Relaxed structures: Th2GaH4

In Th2GaH4, one Ga atom in 6 was replaced by Si or Sn. All runs used one cell of 42 atoms, in which the atoms and the lattice relaxed.

Si substituting for Ga in Th2GaH4 (I4/mcm), 1 in 6, relaxed in r2SCAN:
{"group": "I422", "cell": {"a": 7.537, "c": 19.571}, "sites": [["Ga", "2b", 0, 0, 0.5], ["Ga", "4e", 0, 0, 0.1691], ["Ga", "4e", 0, 0, 0.3339], ["H", "16k", 0.1249, 0.3724, 0.3665], ["H", "16k", 0.1252, 0.3722, 0.4671], ["H", "16k", 0.1274, 0.3723, 0.8004], ["Si", "2a", 0, 0, 0], ["Th", "8j", 0.1653, 0.3347, 0.25], ["Th", "16k", 0.1629, 0.3304, 0.9166]]}

Si substituting for Ga in Th2GaH4 (I4/mcm), 1 in 6, relaxed in PBEsol:
{"group": "I422", "cell": {"a": 7.44, "c": 19.424}, "sites": [["Ga", "2b", 0, 0, 0.5], ["Ga", "4e", 0, 0, 0.1689], ["Ga", "4e", 0, 0, 0.3341], ["H", "16k", 0.1238, 0.3717, 0.4668], ["H", "16k", 0.124, 0.372, 0.3667], ["H", "16k", 0.1273, 0.3727, 0.8001], ["Si", "2a", 0, 0, 0], ["Th", "8j", 0.1653, 0.3347, 0.25], ["Th", "16k", 0.1626, 0.33, 0.9167]]}

Sn substituting for Ga in Th2GaH4 (I4/mcm), 1 in 6, relaxed in r2SCAN:
{"group": "I422", "cell": {"a": 7.585, "c": 19.622}, "sites": [["Ga", "2b", 0, 0, 0.5], ["Ga", "4e", 0, 0, 0.168], ["Ga", "4e", 0, 0, 0.3313], ["H", "16k", 0.1261, 0.3713, 0.4672], ["H", "16k", 0.1262, 0.3721, 0.7], ["H", "16k", 0.1266, 0.3722, 0.1337], ["Sn", "2a", 0, 0, 0], ["Th", "8j", 0.1654, 0.3346, 0.25], ["Th", "16k", 0.159, 0.3295, 0.5844]]}

Sn substituting for Ga in Th2GaH4 (I4/mcm), 1 in 6, relaxed in PBEsol:
{"group": "I422", "cell": {"a": 7.49, "c": 19.455}, "sites": [["Ga", "2b", 0, 0, 0.5], ["Ga", "4e", 0, 0, 0.1676], ["Ga", "4e", 0, 0, 0.3315], ["H", "16k", 0.126, 0.3716, 0.1334], ["H", "16k", 0.1264, 0.3726, 0.7004], ["H", "16k", 0.1271, 0.3722, 0.4669], ["Sn", "2a", 0, 0, 0], ["Th", "8j", 0.1654, 0.3346, 0.25], ["Th", "16k", 0.1595, 0.3303, 0.5843]]}
